Mg2Ge2S3Se (R-3m)

This crystal was derived from Pb2Sn2S3Se (R-3m; itself made from Pb4S3Se by substitution) by replacing Pb by Mg, then replacing Sn by Ge.

Method
We optimised the atoms and lattice with plane-wave r2SCAN in VASP, keeping the symmetry. We then ran G0W0@HSE06 (VASP) on the result. For comparison we relaxed it with PBEsol (VASP) and the machine-learned potential PET-OMat-S.

Computing times, on virtual CPUs of a shared AMD EPYC server
Method | k-points | One run
r2SCAN (VASP) | 11×11×11 | 2.7 min on 16 CPUs
PBEsol (VASP) | 11×11×11 | 2.6 min on 4 CPUs
G0W0@HSE06 (VASP) | 4×4×4 | 89 min on 16 CPUs
PET-OMat-S | n/a | under 1 s on 1 CPU
One run is the wall time to compute the 8-atom cell from scratch, at fixed geometry with those k-points, plus any analysis of its bands, orbitals and charges, which differs between methods.

The G0W0@HSE06 gap is rough, as its basis and k-mesh aren't fully converged. The formation energy's elemental references include the S8 molecule.

Structure
Trigonal, R-3m (No. 166, hexagonal axes), with a = 3.796 Å, c = 37.316 Å
S 6c (0, 0, 0.2451), 3b (0, 0, 1/2)
Se 3a (0, 0, 0)
Ge 6c (0, 0, 0.3784)
Mg 6c (0, 0, 0.1272)

Mg has 6 S at 2.63 to 2.64 Å; Ge has 3 S at 2.72 and 3 Se at 2.76 Å.

Stability
At 0 K, PET-OMat-S finds it unstable, with imaginary vibration at the zone centre (down to 34i cm⁻¹).

Properties
Property | Method and value
Band gap (eV) | r2SCAN gives 0.90, G0W0@HSE06 gives 1.28, PBEsol gives 0.69
Formation energy (eV/atom) | r2SCAN gives −0.865, PBEsol gives −0.831, PET-OMat-S gives −0.783
Volume per atom (Å³) | r2SCAN gives 19.40, PBEsol gives 19.04, PET-OMat-S gives 19.76
Bulk modulus (GPa) | PET-OMat-S gives 65
Harmonic-mean electron mass (m_e) | r2SCAN gives 0.288
Harmonic-mean hole mass (m_e) | r2SCAN gives 0.34, PBEsol gives 0.44

In r2SCAN the valence edge is mainly Ge s, S p and Se p; the conduction edge is mainly Ge p and Mg s.